Relaxed structures: PtNi3Si4

The amount of Co in PtNi3Si4 was varied, by putting it in place of one Ni atom (site 2 of 3) in cells of 32 and 16 atoms. In each cell the atoms and the lattice relaxed.

PtNi3Si4 (P4mm), relaxed in PBE (VASP):
{"group": "P4mm", "cell": {"a": 3.239, "c": 9.591}, "sites": [["Ni", "1a", 0, 0, 0.3292], ["Ni", "1b", 0.5, 0.5, 0.173], ["Ni", "1b", 0.5, 0.5, 0.6597], ["Pt", "1a", 0, 0, 0.8292], ["Si", "1a", 0, 0, 0.0899], ["Si", "1a", 0, 0, 0.5707], ["Si", "1b", 0.5, 0.5, 0.419], ["Si", "1b", 0.5, 0.5, 0.9292]]}

Co substituting for Ni (site 2 of 3) in PtNi3Si4 (P4mm), 8.33% Co, relaxed in PBE (VASP):
{"group": "I4mm", "cell": {"a": 6.462, "c": 19.2}, "sites": [["Co", "2a", 0, 0, 0.336], ["Ni", "2a", 0, 0, 0.0798], ["Ni", "2a", 0, 0, 0.5785], ["Ni", "2a", 0, 0, 0.8358], ["Ni", "4b", 0, 0.5, 0.0797], ["Ni", "4b", 0, 0.5, 0.3368], ["Ni", "8c", 0.2477, 0.2477, 0.9148], ["Pt", "8c", 0.2497, 0.2497, 0.6645], ["Si", "2a", 0, 0, 0.2161], ["Si", "2a", 0, 0, 0.4575], ["Si", "2a", 0, 0, 0.7154], ["Si", "2a", 0, 0, 0.9594], ["Si", "4b", 0, 0.5, 0.2149], ["Si", "4b", 0, 0.5, 0.4595], ["Si", "8c", 0.2454, 0.2454, 0.2953], ["Si", "8c", 0.25, 0.25, 0.5353]]}

Co substituting for Ni (site 2 of 3) in PtNi3Si4 (P4mm), 16.7% Co, relaxed in PBE (VASP):
16
Lattice="-3.2229 3.2229 0 -3.2229 -3.2229 0 3.2229 0 9.6132" pbc="T T T"
Si -3.223 0 0.877
Si 0 0 0.877
Co -1.611 -1.611 1.639
Ni -1.611 1.611 1.675
Ni -3.223 0 3.178
Ni 0 0 3.178
Si -1.611 -1.611 3.983
Si -1.611 1.611 4.031
Si -3.223 0 5.485
Si 0 0 5.485
Ni -1.611 -1.611 6.318
Ni -1.611 1.611 6.334
Pt -3.223 0 7.966
Pt 0 0 7.966
Si -1.611 -1.611 8.936
Si -1.611 1.611 8.978
